Relaxed structures: NbTa5Mo6

Shear strain was applied to NbTa5Mo6 between [001] and [010]. The strain is the decrease of the right angle between them, in hundredths of a radian. Indices refer to the conventional cell of the ordered crystal (Immm). On the cubic axes of the simpler crystal in which Nb and Ta aren't told apart, [001] is of the type <110> and [010] is of the type <100>. Only the atoms relaxed in the strained cells.

NbTa5Mo6 (Immm), +1.8% shear strain between [001] and [010], relaxed in r2SCAN:
{"group": "C2/m", "cell": {"a": 14.992, "b": 4.547, "c": 6.429, "beta": 114.36}, "sites": [["Mo", "4i", 0, 0.5, 0.2495], ["Mo", "4i", 0.1664, 0, 0.9168], ["Mo", "4i", 0.1665, 0, 0.4164], ["Nb", "2a", 0, 0, 0], ["Ta", "2c", 0, 0, 0.5], ["Ta", "4i", 0.1665, 0.5, 0.6666], ["Ta", "4i", 0.1675, 0.5, 0.1675]]}

NbTa5Mo6 (Immm), +1.8% shear strain between [001] and [010], relaxed in PBEsol:
{"group": "C2/m", "cell": {"a": 14.885, "b": 4.519, "c": 6.387, "beta": 114.38}, "sites": [["Mo", "4i", 0, 0.5, 0.2495], ["Mo", "4i", 0.1664, 0, 0.9168], ["Mo", "4i", 0.1665, 0, 0.4164], ["Nb", "2a", 0, 0, 0], ["Ta", "2c", 0, 0, 0.5], ["Ta", "4i", 0.1665, 0.5, 0.6666], ["Ta", "4i", 0.1674, 0.5, 0.1674]]}

NbTa5Mo6 (Immm), +3.6% shear strain between [001] and [010], relaxed in r2SCAN:
{"group": "C2/m", "cell": {"a": 14.888, "b": 4.547, "c": 6.43, "beta": 113.51}, "sites": [["Mo", "4i", 0.0001, 0.5, 0.2495], ["Mo", "4i", 0.1664, 0, 0.9169], ["Mo", "4i", 0.1666, 0, 0.4166], ["Nb", "2a", 0, 0, 0], ["Ta", "2c", 0, 0, 0.5], ["Ta", "4i", 0.1665, 0.5, 0.6666], ["Ta", "4i", 0.1675, 0.5, 0.1675]]}

NbTa5Mo6 (Immm), +3.6% shear strain between [001] and [010], relaxed in PBEsol:
{"group": "C2/m", "cell": {"a": 14.782, "b": 4.519, "c": 6.388, "beta": 113.53}, "sites": [["Mo", "4i", 0.0001, 0.5, 0.2495], ["Mo", "4i", 0.1664, 0, 0.9169], ["Mo", "4i", 0.1666, 0, 0.4165], ["Nb", "2a", 0, 0, 0], ["Ta", "2c", 0, 0, 0.5], ["Ta", "4i", 0.1665, 0.5, 0.6666], ["Ta", "4i", 0.1674, 0.5, 0.1674]]}

NbTa5Mo6 (Immm), +5.4% shear strain between [001] and [010], relaxed in r2SCAN:
{"group": "C2/m", "cell": {"a": 14.784, "b": 4.547, "c": 6.431, "beta": 112.65}, "sites": [["Mo", "4i", 0.0001, 0.5, 0.2496], ["Mo", "4i", 0.1663, 0, 0.917], ["Mo", "4i", 0.1666, 0, 0.4167], ["Nb", "2a", 0, 0, 0], ["Ta", "2c", 0, 0, 0.5], ["Ta", "4i", 0.1665, 0.5, 0.6667], ["Ta", "4i", 0.1675, 0.5, 0.1676]]}

NbTa5Mo6 (Immm), +5.4% shear strain between [001] and [010], relaxed in PBEsol:
{"group": "C2/m", "cell": {"a": 14.679, "b": 4.519, "c": 6.389, "beta": 112.67}, "sites": [["Mo", "4i", 0.0001, 0.5, 0.2496], ["Mo", "4i", 0.1663, 0, 0.917], ["Mo", "4i", 0.1666, 0, "5/12"], ["Nb", "2a", 0, 0, 0], ["Ta", "2c", 0, 0, 0.5], ["Ta", "4i", 0.1665, 0.5, 0.6667], ["Ta", "4i", 0.1674, 0.5, 0.1674]]}
